Monoclinic Zr2InTe4 from first principles

The starting structure is a calculated one from the Alexandria database (agm005919773).

r2SCAN: meta-GGA DFT (our DFT code), gave the structure
HSE06: hybrid DFT (our DFT code), relaxed for itself
PBEsol: plane-wave DFT (our DFT code), relaxed for itself
MACE-MPA-0: machine-learned potential, relaxed for itself

Computing times, on virtual CPUs of a shared Intel Xeon server
Method | k-points | One run
r2SCAN (our DFT code) | 5×9×4 | 2.4 min on 1 CPU
r2SCAN (VASP) | 5×9×4 | not given
PBEsol (our DFT code) | 5×9×4 | 65 s on 1 CPU
r2SCAN+SOC (our DFT code) | 5×9×4 | 2 min on 4 CPUs
HISS (our DFT code) | 4×7×3 | 71 s on 4 CPUs
HSE06 (our DFT code) | 4×7×3 | 67 s on 4 CPUs
MACE-MPA-0 | n/a | under 1 s on 1 CPU
One run is the wall time to compute the 7-atom cell from scratch, at fixed geometry with those k-points, plus any analysis of its bands, orbitals and charges, which differs between methods.

HSE06 tends to make a metal's bands too wide and its moments too large, so a GGA is often nearer to measurement. The density of states is a broadened average over interpolated bands, and can be 20% or more from the value at the Fermi level itself.

The crystal is monoclinic (P2/m). Its primitive cell in POSCAR format:
Zr2InTe4
1.0
6.9658 0 0.0013
0 4.0169 0
-0.1707 0 8.5299
Zr In Te
2 1 4
Direct
0 0 0.5
0.5 0.5 0.5
0 0 0
0.3295 0 0.2921
0.6705 0 0.7079
0.1724 0.5 0.7095
0.8276 0.5 0.2905

At 0 K, PBEsol finds no imaginary vibration at the zone centre.

Formation energy (eV/atom): r2SCAN gives −0.887, HSE06 gives −0.894, PBEsol gives −0.735, MACE-MPA-0 gives −0.787
Volume per atom (Å³): r2SCAN gives 34.10, HSE06 gives 33.90, PBEsol gives 31.75, MACE-MPA-0 gives 33.94
Bulk modulus (GPa): r2SCAN gives 26, HSE06 gives 26, PBEsol gives 29, MACE-MPA-0 gives 22
Density of states at E_F (states/eV per atom): r2SCAN gives 0.42, HSE06 gives 0.34, PBEsol gives 0.47
Shear modulus (GPa): r2SCAN gives 17, HSE06 gives 18, PBEsol gives 19, MACE-MPA-0 gives 16
Debye temperature from elasticity (K): r2SCAN gives 177, HSE06 gives 179, PBEsol gives 183, MACE-MPA-0 gives 173

It has no band gap in r2SCAN, and the states at the Fermi level are mainly Zr d. It has none in HISS or HSE06 either.